Cs3BrI2 (I4/mmm)

The starting structure is that of CsI (Fm-3m), with 1/3 of the I replaced by Br in one ordered arrangement.

VASP relaxed the cell in PBEsol, with PBE PAW potentials (Br, I, Cs_sv), a 450 eV cutoff, Gaussian smearing of 0.02 eV. That geometry also served for G0W0@PBE (VASP). A copy was also relaxed with the machine-learned potential SevenNet-l3i5.

The G0W0@PBE gap is rough, as its k-mesh is coarse. Spin-orbit coupling is left out of the properties listed below, though the crystal holds I. The formation energy's elemental references include the Br2 molecule and the I2 molecule.

The crystal is tetragonal (I4/mmm). Its primitive cell in JSON:
{"lattice_angstrom": [[0.0, -5.3187, 0.0], [-5.3187, 0.0, 0.0], [2.6594, -2.6594, -11.2321]], "species": ["Br", "I", "I", "Cs", "Cs", "Cs"], "fractional": [[0.5, 0.5, 0.0], [0.8321, 0.1679, 0.3357], [0.1679, 0.8321, 0.6643], [0.6613, 0.3387, 0.6773], [0.0, 0.0, 0.0], [0.3387, 0.6613, 0.3227]]}

Property | PBEsol | G0W0@PBE | SevenNet-l3i5
Band gap (eV) | 3.86 | 6.17 | n/a
Formation energy (eV/atom) | −1.758 | n/a | −1.725
Volume per atom (Å³) | 52.96 | n/a | 57.44
Bulk modulus (GPa) | 11 | n/a | 8
Harmonic-mean electron mass (m_e) | 0.352 | n/a | n/a

In PBEsol the gap is direct; the valence edge is mainly I p.

At 0 K, PBEsol finds a vibration that is very soft or unstable, though PBEsol in the program Quantum ESPRESSO finds no imaginary vibration at the zone centre.

Computing times, on virtual CPUs of a shared server
Method | k-points | One run
PBEsol (VASP) | 4×4×4 | not given
r2SCAN (GPAW) | 4×4×4 | 5.4 min on 4 CPUs
B3LYP (PySCF) | 3×3×3 | not given
G0W0@PBE (VASP) | 2×2×2 | not given
SevenNet-l3i5 | n/a | under 1 s on 1 CPU
One run is the wall time to compute the 6-atom cell from scratch, at fixed geometry with those k-points, plus any analysis of its bands, orbitals and charges, which differs between methods.